Relaxed structures: Nb4W2CoCu

In Nb4W2CoCu, every Cu atom was replaced by Al, Ni, Ag or Pt. Each began in the structure of Nb4W2CoCu, and the atoms and the lattice relaxed within its symmetry.

Nb4W2CoAl (R-3m), spin-polarized, relaxed in PBEsol:
{"group": "R-3m", "cell": {"a": 4.492, "c": 21.924}, "sites": [["Al", "3b", 0, 0, 0.5], ["Co", "3a", 0, 0, 0], ["Nb", "6c", 0, 0, 0.1206], ["Nb", "6c", 0, 0, 0.3718], ["W", "6c", 0, 0, 0.2477]]}

Nb4W2CoNi (R-3m), spin-polarized, relaxed in PBEsol:
{"group": "R-3m", "cell": {"a": 4.432, "c": 21.708}, "sites": [["Co", "3a", 0, 0, 0], ["Nb", "6c", 0, 0, 0.1243], ["Nb", "6c", 0, 0, 0.3748], ["Ni", "3b", 0, 0, 0.5], ["W", "6c", 0, 0, 0.2497]]}

Nb4W2CoAg (R-3m), spin-polarized, relaxed in PBEsol:
{"group": "R-3m", "cell": {"a": 4.5, "c": 22.077}, "sites": [["Ag", "3b", 0, 0, 0.5], ["Co", "3a", 0, 0, 0], ["Nb", "6c", 0, 0, 0.1191], ["Nb", "6c", 0, 0, 0.3721], ["W", "6c", 0, 0, 0.2492]]}

Nb4W2CoPt (R-3m), spin-polarized, relaxed in PBEsol:
{"group": "R-3m", "cell": {"a": 4.484, "c": 21.928}, "sites": [["Co", "3a", 0, 0, 0], ["Nb", "6c", 0, 0, 0.1211], ["Nb", "6c", 0, 0, 0.3723], ["Pt", "3b", 0, 0, 0.5], ["W", "6c", 0, 0, 0.2491]]}

Nb4W2CoAg (R-3m), held on the lattice of Nb4W2CoCu, spin-polarized, relaxed in r2SCAN:
{"group": "R-3m", "cell": {"a": 4.49, "c": 22.017}, "sites": [["Ag", "3b", 0, 0, 0.5], ["Co", "3a", 0, 0, 0], ["Nb", "6c", 0, 0, 0.1199], ["Nb", "6c", 0, 0, 0.3723], ["W", "6c", 0, 0, 0.2492]]}

Nb4W2CoAg (R-3m), held on the lattice of Nb4W2CoCu, spin-polarized, relaxed in PBEsol:
{"group": "R-3m", "cell": {"a": 4.448, "c": 21.807}, "sites": [["Ag", "3b", 0, 0, 0.5], ["Co", "3a", 0, 0, 0], ["Nb", "6c", 0, 0, 0.1191], ["Nb", "6c", 0, 0, 0.372], ["W", "6c", 0, 0, 0.249]]}
